Relaxed structures: Pt2Pd2Zn

In Pt2Pd2Zn, every Zn atom was replaced by Mg, Cd, In or Hg. Each began in the structure of Pt2Pd2Zn, and the atoms and the lattice relaxed within its symmetry.

Pt2Pd2Zn (Immm), relaxed in PBEsol:
{"group": "Immm", "cell": {"a": 2.759, "b": 3.835, "c": 13.681}, "sites": [["Pd", "4i", 0, 0, 0.1999], ["Pt", "4i", 0, 0, 0.4028], ["Zn", "2a", 0, 0, 0]]}

Pt2Pd2Zn (Immm), relaxed in r2SCAN+D3(BJ):
{"group": "Immm", "cell": {"a": 2.765, "b": 3.825, "c": 13.719}, "sites": [["Pd", "4i", 0, 0, 0.2], ["Pt", "4i", 0, 0, 0.4033], ["Zn", "2a", 0, 0, 0]]}

Pt2Pd2Zn (Immm), relaxed in HSE06:
{"group": "Immm", "cell": {"a": 2.778, "b": 3.885, "c": 13.685}, "sites": [["Pd", "4i", 0, 0, 0.2002], ["Pt", "4i", 0, 0, 0.4033], ["Zn", "2a", 0, 0, 0]]}

Pt2Pd2Zn (Immm), relaxed in HSE12:
{"group": "Immm", "cell": {"a": 2.771, "b": 3.894, "c": 13.657}, "sites": [["Pd", "4i", 0, 0, 0.2003], ["Pt", "4i", 0, 0, 0.4034], ["Zn", "2a", 0, 0, 0]]}

Pt2Pd2Mg (Immm), relaxed in PBEsol:
{"group": "Immm", "cell": {"a": 2.777, "b": 3.913, "c": 13.751}, "sites": [["Mg", "2a", 0, 0, 0], ["Pd", "4i", 0, 0, 0.2014], ["Pt", "4i", 0, 0, 0.4011]]}

Pt2Pd2Mg (Immm), relaxed in r2SCAN+D3(BJ):
{"group": "Immm", "cell": {"a": 2.783, "b": 3.895, "c": 13.782}, "sites": [["Mg", "2a", 0, 0, 0], ["Pd", "4i", 0, 0, 0.2014], ["Pt", "4i", 0, 0, 0.4019]]}

Pt2Pd2Mg (Immm), relaxed in HSE06:
{"group": "Immm", "cell": {"a": 2.795, "b": 3.952, "c": 13.749}, "sites": [["Mg", "2a", 0, 0, 0], ["Pd", "4i", 0, 0, 0.2016], ["Pt", "4i", 0, 0, 0.4022]]}

Pt2Pd2Mg (Immm), relaxed in HSE12:
{"group": "Immm", "cell": {"a": 2.791, "b": 3.954, "c": 13.727}, "sites": [["Mg", "2a", 0, 0, 0], ["Pd", "4i", 0, 0, 0.2016], ["Pt", "4i", 0, 0, 0.4024]]}

Pt2Pd2In (Immm), relaxed in r2SCAN:
{"group": "Immm", "cell": {"a": 2.893, "b": 3.933, "c": 14.024}, "sites": [["In", "2a", 0, 0, 0], ["Pd", "4i", 0, 0, 0.2027], ["Pt", "4i", 0, 0, 0.3985]]}

Pt2Pd2In (Immm), relaxed in PBEsol:
{"group": "Immm", "cell": {"a": 2.862, "b": 3.92, "c": 13.939}, "sites": [["In", "2a", 0, 0, 0], ["Pd", "4i", 0, 0, 0.2026], ["Pt", "4i", 0, 0, 0.3979]]}

Pt2Pd2In (Immm), relaxed in r2SCAN+D3(BJ):
{"group": "Immm", "cell": {"a": 2.87, "b": 3.92, "c": 13.946}, "sites": [["In", "2a", 0, 0, 0], ["Pd", "4i", 0, 0, 0.2026], ["Pt", "4i", 0, 0, 0.3985]]}

Pt2Pd2In (Immm), relaxed in HSE06:
{"group": "Immm", "cell": {"a": 2.88, "b": 3.964, "c": 13.917}, "sites": [["In", "2a", 0, 0, 0], ["Pd", "4i", 0, 0, 0.2024], ["Pt", "4i", 0, 0, 0.3992]]}

Pt2Pd2In (Immm), relaxed in HSE12:
{"group": "Immm", "cell": {"a": 2.878, "b": 3.961, "c": 13.891}, "sites": [["In", "2a", 0, 0, 0], ["Pd", "4i", 0, 0, 0.2023], ["Pt", "4i", 0, 0, 0.3995]]}

Pt2Pd2Hg (Immm), relaxed in PBEsol:
{"group": "Immm", "cell": {"a": 2.819, "b": 3.988, "c": 13.926}, "sites": [["Hg", "2a", 0, 0, 0], ["Pd", "4i", 0, 0, 0.2024], ["Pt", "4i", 0, 0, 0.3959]]}

Pt2Pd2Hg (Immm), relaxed in r2SCAN+D3(BJ):
{"group": "Immm", "cell": {"a": 2.828, "b": 4.01, "c": 13.899}, "sites": [["Hg", "2a", 0, 0, 0], ["Pd", "4i", 0, 0, 0.2026], ["Pt", "4i", 0, 0, 0.3964]]}

Pt2Pd2Hg (Immm), relaxed in HSE06:
{"group": "Immm", "cell": {"a": 2.831, "b": 4.076, "c": 13.838}, "sites": [["Hg", "2a", 0, 0, 0], ["Pd", "4i", 0, 0, 0.2031], ["Pt", "4i", 0, 0, 0.3977]]}

Pt2Pd2Hg (Immm), relaxed in HSE12:
{"group": "Immm", "cell": {"a": 2.824, "b": 4.092, "c": 13.798}, "sites": [["Hg", "2a", 0, 0, 0], ["Pd", "4i", 0, 0, 0.2031], ["Pt", "4i", 0, 0, 0.3981]]}

Pt2Pd2Mg (Immm), held on the lattice of Pt2Pd2Zn, relaxed in r2SCAN:
{"group": "Immm", "cell": {"a": 2.777, "b": 3.856, "c": 13.778}, "sites": [["Mg", "2a", 0, 0, 0], ["Pd", "4i", 0, 0, 0.2014], ["Pt", "4i", 0, 0, 0.402]]}

Pt2Pd2Mg (Immm), held on the lattice of Pt2Pd2Zn, relaxed in PBEsol:
{"group": "Immm", "cell": {"a": 2.759, "b": 3.835, "c": 13.678}, "sites": [["Mg", "2a", 0, 0, 0], ["Pd", "4i", 0, 0, 0.2012], ["Pt", "4i", 0, 0, 0.4013]]}

Pt2Pd2Mg (Immm), held on the lattice of Pt2Pd2Zn, relaxed in r2SCAN+D3(BJ):
{"group": "Immm", "cell": {"a": 2.765, "b": 3.826, "c": 13.715}, "sites": [["Mg", "2a", 0, 0, 0], ["Pd", "4i", 0, 0, 0.2012], ["Pt", "4i", 0, 0, 0.402]]}

Pt2Pd2Mg (Immm), held on the lattice of Pt2Pd2Zn, relaxed in HSE06:
{"group": "Immm", "cell": {"a": 2.777, "b": 3.885, "c": 13.684}, "sites": [["Mg", "2a", 0, 0, 0], ["Pd", "4i", 0, 0, 0.2014], ["Pt", "4i", 0, 0, 0.4022]]}

Pt2Pd2Mg (Immm), held on the lattice of Pt2Pd2Zn, relaxed in HSE12:
{"group": "Immm", "cell": {"a": 2.771, "b": 3.893, "c": 13.658}, "sites": [["Mg", "2a", 0, 0, 0], ["Pd", "4i", 0, 0, 0.2015], ["Pt", "4i", 0, 0, 0.4024]]}
